Relaxed structures: KAgO2

The amount of Sr in KAgO2 was varied, by putting it in place of one K atom in cells of 32 and 16 atoms. In each cell the atoms and the lattice relaxed.

Sr substituting for K in KAgO2 (Cmcm), 12.5% Sr, spin-polarized, relaxed in r2SCAN (VASP):
32
Lattice="-2.0687 -5.9447 -6.0061 2.0687 -5.9447 6.0061 -6.1977 0 6.0031" pbc="T T T"
O -1.839 -5.864 -4.612
K -2.061 -7.514 -2.492
O -4.148 -5.966 -1.333
Ag -0.031 -4.459 -0.078
Ag -4.231 -4.459 -0.031
Ag -4.195 -7.421 0.058
O -4.138 -8.964 1.344
O -0.033 -5.86 1.33
O -0.033 -3.057 1.33
O 0.23 -8.998 1.394
O -4.343 -5.873 1.387
O -4.343 -3.044 1.387
K -2.013 -10.403 2.476
Sr -6.212 -4.459 2.54
K -2.092 -4.459 2.491
K -4.125 -7.496 3.504
K 0.008 -7.348 3.514
K -4.125 -1.421 3.504
O -6.145 -8.922 4.646
O -6.223 -5.939 4.562
O -6.223 -2.978 4.562
O -2.08 -8.895 4.673
O -2.062 -5.99 4.674
O -2.062 -2.927 4.674
Ag -6.07 -10.403 5.967
Ag -6.138 -7.428 6.033
Ag -2.066 -4.459 5.969
Ag -6.138 -1.489 6.033
Ag -2.127 -7.441 6.064
O -2.069 -5.897 7.35
K -4.156 -4.459 8.479
O -4.077 -5.939 10.652

Sr substituting for K in KAgO2 (Cmcm), 12.5% Sr, spin-polarized, relaxed in PBEsol (VASP):
32
Lattice="-2.1032 -5.9138 -5.9309 2.1032 -5.9138 5.9309 -6.3083 0 5.9305" pbc="T T T"
O -1.855 -5.836 -4.55
K -2.099 -7.476 -2.431
O -4.235 -5.933 -1.33
Ag -0.029 -4.435 -0.073
Ag -4.33 -4.435 -0.033
Ag -4.279 -7.382 0.059
O -4.215 -8.923 1.338
O -0.024 -5.832 1.324
O -0.024 -3.038 1.324
O 0.249 -8.948 1.381
O -4.448 -5.838 1.382
O -4.448 -3.032 1.382
K -2.051 -10.349 2.424
K -2.14 -4.435 2.435
Sr -6.319 -4.435 2.495
K -4.194 -7.458 3.474
K 0.004 -7.309 3.5
K -4.194 -1.413 3.474
O -6.339 -5.912 4.508
O -6.339 -2.958 4.508
O -6.243 -8.87 4.585
O -2.132 -8.851 4.601
O -2.087 -5.959 4.601
O -2.087 -2.912 4.601
Ag -6.163 -10.349 5.894
Ag -2.1 -4.435 5.89
Ag -6.236 -7.389 5.963
Ag -2.176 -7.402 5.99
Ag -6.236 -1.482 5.963
O -2.111 -5.862 7.269
K -4.221 -4.435 8.354
O -4.14 -5.914 10.516

Sr substituting for K in KAgO2 (Cmcm), 25% Sr, spin-polarized, relaxed in r2SCAN (VASP):
16
Lattice="-2.0456 0 5.9357 -4.1121 -5.9757 -0.0078 4.1121 -5.9757 0.0078" pbc="T T T"
Ag -0.001 -7.464 0.055
Ag -0.001 -1.499 0.055
O 0.191 -9.062 1.382
O -3.921 -5.878 1.374
O -0.205 -5.864 1.379
O -0.205 -3.099 1.379
K 2.06 -4.482 2.412
Sr -2.069 -4.482 2.503
K -4.096 -7.493 3.478
K 0.016 -7.446 3.485
O -2.087 -5.953 4.529
O -2.087 -3.01 4.529
O -1.99 -8.957 4.577
O 2.122 -5.982 4.585
Ag -1.93 -10.457 5.883
Ag -2.162 -4.482 5.88

Sr substituting for K in KAgO2 (Cmcm), 25% Sr, spin-polarized, relaxed in PBEsol (VASP):
16
Lattice="-2.0713 0 5.8718 -4.1653 -5.9366 -0.0082 4.1653 -5.9366 0.0082" pbc="T T T"
Ag -0.002 -7.412 0.056
Ag -0.002 -1.492 0.056
O 0.201 -9.002 1.374
O -3.965 -5.84 1.366
O -0.213 -5.822 1.373
O -0.213 -3.083 1.373
K 2.09 -4.452 2.371
Sr -2.1 -4.452 2.456
K -4.15 -7.445 3.458
K 0.016 -7.397 3.467
O -2.007 -8.897 4.521
O -2.121 -5.913 4.47
O 2.158 -5.945 4.529
O -2.121 -2.992 4.47
Ag -1.946 -10.389 5.819
Ag -2.196 -4.452 5.815
